ZrSn3S8 (C2/m)

The starting structure is that of SnS2 (P-3m1), with 1/4 of the Sn replaced by Zr in one ordered arrangement.

How was it computed?
We optimised the atoms and lattice with plane-wave PBE+D3(BJ) in VASP, keeping the symmetry. We then ran the hybrid PBE0@PBE (GPAW) and r2SCAN+rVV10 (VASP) on the result. For comparison we relaxed it with the machine-learned potential MACE-MPA-0+D3(BJ).

Computing times, on virtual CPUs of a shared server
Method | k-points | One run
PBE+D3(BJ) (VASP) | 7×4×7 | not given
r2SCAN+rVV10 (VASP) | 7×4×7 | not given
PBE0@PBE (GPAW) | 4×2×4 | 15 min on 4 CPUs
MACE-MPA-0+D3(BJ) | n/a | under 1 s on 1 CPU
One run is the wall time to compute the 12-atom cell from scratch, at fixed geometry with those k-points, plus any analysis of its bands, orbitals and charges, which differs between methods.

The formation energy's elemental references include the S8 molecule. A review of the runs doubts the band gap, as the k-points may have missed a band edge, or a crossing of bands.

Where are the atoms?
The crystal is monoclinic, C2/m (No. 12), with a = 23.886 Å, b = 3.655 Å, c = 6.370 Å, β = 104.5°. Its sites are S 4i (0.8138, 0, 0.144), 4i (0.4362, 0, 0.099), 4i (0.3140, 0, 0.643), 4i (0.0637, 0, 0.398); Zr 2a (0, 0, 0); Sn 4i (0.2499, 0, 0.249), 2d (0, 1/2, 1/2). Zr has 6 S at 2.56 to 2.61 Å; Sn has 6 S at 2.56 to 2.63 Å.

What does the calculation predict?
Band gap (eV): PBE+D3(BJ) gives 0.18, PBE0@PBE gives 1.57, r2SCAN+rVV10 gives 0.40
Formation energy (eV/atom): PBE+D3(BJ) gives −0.778, MACE-MPA-0+D3(BJ) gives −0.804
Volume per atom (Å³): PBE+D3(BJ) gives 22.43, MACE-MPA-0+D3(BJ) gives 22.15
Bulk modulus (GPa): MACE-MPA-0+D3(BJ) gives 46
Harmonic-mean electron mass (m_e): r2SCAN+rVV10 gives 0.551
Harmonic-mean hole mass (m_e): r2SCAN+rVV10 gives 0.64

What is known of its stability?
At 0 K, MACE-MPA-0+D3(BJ) finds no imaginary vibration in a supercell of 48 atoms.